Crystal record: Ti2RhCu3Al2 (P3m1)

This crystal was derived from Hf2CoCu3Al2 (P3m1) by replacing Co by Rh, then replacing Hf by Ti.

How was it computed?
r2SCAN: meta-GGA DFT (our DFT code), gave the structure
HSE06: hybrid DFT (our DFT code), relaxed for itself
PET-OMat-S: machine-learned potential, relaxed for itself
optPBE-vdW: plane-wave DFT (VASP), at the r2SCAN geometry

Computing times, on virtual CPUs of a shared Intel Xeon server
Method | k-points | One run
r2SCAN (our DFT code) | 11×11×5 | 4.3 min on 1 CPU
r2SCAN (GPAW) | 11×11×5 | not given
optPBE-vdW (VASP) | 11×11×5 | not given
r2SCAN+SOC (our DFT code) | 11×11×5 | 13 min on 4 CPUs
HSE06 (our DFT code) | 9×9×4 | 3.5 min on 16 CPUs
PET-OMat-S | n/a | under 1 s on 1 CPU
One run is the wall time to compute the 8-atom cell from scratch, at fixed geometry with those k-points, plus any analysis of its bands, orbitals and charges, which differs between methods.

HSE06 tends to make a metal's bands too wide and its moments too large, so a GGA is often nearer to measurement. optPBE-vdW is a nonlocal van der Waals functional whose exchange was fitted to molecular dimers. The density of states is a broadened average over interpolated bands, and can be 20% or more from the value at the Fermi level itself.

What does the calculation predict?
Property | Method and value
Formation energy (eV/atom) | r2SCAN gives −0.431, HSE06 gives −0.426, PET-OMat-S gives −0.396
Volume per atom (Å³) | r2SCAN gives 14.26, HSE06 gives 14.36, PET-OMat-S gives 14.53
Bulk modulus (GPa) | PET-OMat-S gives 132
Density of states at E_F (states/eV per atom) | r2SCAN gives 0.56, HSE06 gives 0.46, optPBE-vdW gives 0.63

It has no band gap in r2SCAN. It has none in HSE06 either.

What is known of its stability?
At 0 K, PET-OMat-S finds no imaginary vibration in a supercell of 32 atoms.

Where are the atoms?
The crystal is trigonal (P3m1). Its primitive cell in extended XYZ format, in Å:
8
Lattice="2.061 3.5697 0 2.061 -3.5697 0 0 0 -7.754" pbc="T T T"
Al 2.061 1.19 -1.876
Al 2.061 1.19 -5.903
Rh 0 0 -2.574
Cu 0 0 -5.155
Cu 2.061 -1.19 -1.152
Cu 2.061 -1.19 -6.436
Ti 0 0 -7.716
Ti 2.061 -1.19 -3.78